Relaxed structures: AlAs

Biaxial strain was applied to AlAs in the (001) plane. Positive strain is tensile. The atoms and the rest of the lattice relaxed, so that the only stress is the imposed one.

AlAs (F-43m), relaxed in PBE+D3(BJ) (VASP):
{"group": "F-43m", "cell": {"a": 5.669}, "sites": [["Al", "4a", 0, 0, 0], ["As", "4c", 0.25, 0.25, 0.25]]}

AlAs (F-43m), -0.75% biaxial strain in the (001) plane, relaxed in PBEsol (Quantum ESPRESSO):
{"group": "I-4m2", "cell": {"a": 3.982, "c": 5.716}, "sites": [["Al", "2a", 0, 0, 0], ["As", "2c", 0, 0.5, 0.25]]}

AlAs (F-43m), -0.75% biaxial strain in the (001) plane, relaxed in PBE+D3(BJ) (VASP):
{"group": "I-4m2", "cell": {"a": 3.979, "c": 5.712}, "sites": [["Al", "2a", 0, 0, 0], ["As", "2c", 0, 0.5, 0.25]]}

AlAs (F-43m), -1.5% biaxial strain in the (001) plane, relaxed in PBEsol (Quantum ESPRESSO):
{"group": "I-4m2", "cell": {"a": 3.952, "c": 5.758}, "sites": [["Al", "2a", 0, 0, 0], ["As", "2c", 0, 0.5, 0.25]]}

AlAs (F-43m), -1.5% biaxial strain in the (001) plane, relaxed in PBE+D3(BJ) (VASP):
{"group": "I-4m2", "cell": {"a": 3.948, "c": 5.753}, "sites": [["Al", "2a", 0, 0, 0], ["As", "2c", 0, 0.5, 0.25]]}

AlAs (F-43m), -2.25% biaxial strain in the (001) plane, relaxed in PBEsol (Quantum ESPRESSO):
{"group": "I-4m2", "cell": {"a": 3.922, "c": 5.799}, "sites": [["Al", "2a", 0, 0, 0], ["As", "2c", 0, 0.5, 0.25]]}

AlAs (F-43m), -2.25% biaxial strain in the (001) plane, relaxed in PBE+D3(BJ) (VASP):
{"group": "I-4m2", "cell": {"a": 3.918, "c": 5.795}, "sites": [["Al", "2a", 0, 0, 0], ["As", "2c", 0, 0.5, 0.25]]}

AlAs (F-43m), -2.25% biaxial strain in the (001) plane, relaxed in r2SCAN (VASP):
{"group": "I-4m2", "cell": {"a": 3.924, "c": 5.795}, "sites": [["Al", "2a", 0, 0, 0], ["As", "2c", 0, 0.5, 0.25]]}

AlAs (F-43m), -2.25% biaxial strain in the (001) plane, relaxed in LDA (CP2K):
{"group": "I-4m2", "cell": {"a": 3.892, "c": 5.751}, "sites": [["Al", "2a", 0, 0, 0], ["As", "2c", 0, 0.5, 0.25]]}

AlAs (F-43m), -2.25% biaxial strain in the (001) plane, other dimensions held, relaxed in PBEsol (Quantum ESPRESSO):
{"group": "I-4m2", "cell": {"a": 3.922, "c": 5.674}, "sites": [["Al", "2a", 0, 0, 0], ["As", "2c", 0, 0.5, 0.25]]}

AlAs (F-43m), -2.25% biaxial strain in the (001) plane, other dimensions held, relaxed in PBE+D3(BJ) (VASP):
{"group": "I-4m2", "cell": {"a": 3.918, "c": 5.669}, "sites": [["Al", "2a", 0, 0, 0], ["As", "2c", 0, 0.5, 0.25]]}

AlAs (F-43m), -2.25% biaxial strain in the (001) plane, other dimensions held, relaxed in r2SCAN (VASP):
{"group": "I-4m2", "cell": {"a": 3.924, "c": 5.677}, "sites": [["Al", "2a", 0, 0, 0], ["As", "2c", 0, 0.5, 0.25]]}

AlAs (F-43m), -2.25% biaxial strain in the (001) plane, other dimensions held, relaxed in LDA (CP2K):
{"group": "I-4m2", "cell": {"a": 3.892, "c": 5.631}, "sites": [["Al", "2a", 0, 0, 0], ["As", "2c", 0, 0.5, 0.25]]}
